Pd3P2O8 (P-1)

Pd3P2O8 was derived from Cu3P2O8 (P-1) by replacing Cu by Pd.

We optimised the atoms and lattice with plane-wave r2SCAN, keeping the symmetry. For comparison we relaxed it with the hybrid HSE06 and PBEsol.

Computing times, on virtual CPUs of a shared AMD EPYC server
Method | k-points | One run
r2SCAN | 7×6×5 | 2.5 min on 1 CPU
PBEsol | 7×6×5 | 1.8 min on 1 CPU
r2SCAN (second run) | 7×6×5 | 85 s on 1 CPU
HSE06 | 4×3×3 | 86 s on 1 CPU
One run is the wall time to compute the 13-atom cell from scratch, at fixed geometry with those k-points, plus any analysis of its bands, orbitals and charges, which differs between methods. Semilocal runs correct the energies, forces and stresses of HSE06 for a coarse k-mesh, and a single run's time leaves them out.

The cell's proportions changed by 24% as it relaxed. The formation energy's elemental references include orthorhombic P. The HSE06 k-mesh is coarse, which can put its gap about 0.05 eV off.

The crystal is triclinic (P-1). Its primitive cell in POSCAR format:
Pd3P2O8
1.0
5.1016 0.3847 -0.1268
2.4238 5.9544 -0.3531
0.3178 1.8457 5.933
O P Pd
8 2 3
Direct
0.1424 0.5526 0.6569
0.8576 0.4474 0.3431
0.1669 0.2304 0.0005
0.8331 0.7696 0.9995
0.3802 0.7192 0.1314
0.6198 0.2808 0.8686
0.3667 0.1184 0.6535
0.6333 0.8816 0.3465
0.3299 0.3034 0.7943
0.6701 0.6966 0.2057
0 0 0
0.2528 0.1892 0.3241
0.7472 0.8108 0.6759

Property | r2SCAN | HSE06 | PBEsol
Band gap (eV) | 1.02 | 2.73 | 0.74
Formation energy (eV/atom) | −1.444 | −1.466 | −1.327
Volume per atom (Å³) | 13.67 | 14.14 | 13.84
Bulk modulus (GPa) | 55 | 58 | 53
Harmonic-mean hole mass (m_e) | 3.08 | n/a | 2.92
Shear modulus (GPa) | 29 | 32 | 28

In r2SCAN the gap is nearly direct; the valence edge is mainly Pd d and O p; the conduction edge is mainly Pd d. PBEsol+DMFT in the program w2dynamics has no result, as its Monte Carlo chains stayed in different states.

At 0 K, PBEsol finds no imaginary vibration at the zone centre.